Relaxed structures: Pt4SeS5Te2

In Pt4SeS5Te2, every Pt atom was replaced by Zr or Sn. Each began in the structure of Pt4SeS5Te2, and the atoms and the lattice relaxed within its symmetry.

Zr4SeS5Te2 (P1), relaxed in rVV10:
12
Lattice="-3.8918 1.8896 -5.9186 -7.0531 -1.8914 -0.1649 -3.1609 3.7826 5.7549" pbc="T T T"
S -6.231 1.889 -4.721
Zr -5.583 -0.016 -3.065
S -7.864 0.009 -1.842
S -7.866 3.773 -1.841
Se -4.649 1.89 -1.346
Zr -7.169 1.891 -0.253
S -9.404 1.892 1.017
Te -5.989 -0.003 1.673
Te -5.988 3.784 1.674
Zr -1.689 1.907 2.855
S -7.993 1.89 4.31
Zr -3.264 3.782 5.651

Sn4SeS5Te2 (P1), relaxed in rVV10:
12
Lattice="-3.722 1.9406 -5.9558 -6.9262 -1.9444 -0.0398 -3.2014 3.8858 5.918" pbc="T T T"
S -6.133 1.937 -4.733
S -7.756 -0.007 -1.767
S -7.761 3.89 -1.761
Se -4.525 1.942 -1.257
Sn -7.005 1.943 -0.104
S -9.354 1.946 1.179
Te -5.874 0.013 1.812
Te -5.869 3.87 1.815
Sn -1.672 1.955 2.94
Sn -8.589 3.871 2.906
S -7.868 1.937 4.562
Sn -3.244 3.885 5.854

Sn4SeS5Te2 (P1), held on the lattice of Pt4SeS5Te2, relaxed in r2SCAN+D3(BJ):
12
Lattice="-2.9144 1.8514 -5.2671 -6.0113 -1.8515 0.3316 -3.0975 3.7047 5.5996" pbc="T T T"
S -5.213 1.827 -4.155
S -6.772 -0.007 -1.268
S -6.803 3.711 -1.249
Se -3.707 1.864 -0.84
Sn -6.057 1.854 0.289
S -8.327 1.878 1.444
Te -5.078 0.011 2.09
Te -5.062 3.695 2.088
Sn -1.653 1.865 2.763
Sn -7.628 3.691 3.118
S -6.911 1.839 4.684
Sn -9.112 1.852 5.888

Sn4SeS5Te2 (P1), held on the lattice of Pt4SeS5Te2, relaxed in rVV10:
12
Lattice="-2.9167 1.8901 -5.3489 -6.0752 -1.8903 0.3695 -3.1594 3.7836 5.72" pbc="T T T"
S -5.273 1.869 -4.206
Sn -4.553 -0.014 -2.491
S -6.871 -0.009 -1.282
S -6.899 3.79 -1.265
Se -3.709 1.901 -0.805
Sn -6.136 1.892 0.315
S -8.449 1.918 1.516
Te -5.109 0.01 2.153
Te -5.101 3.773 2.155
Sn -1.662 1.906 2.838
S -6.981 1.882 4.833
Sn -3.173 3.781 5.663
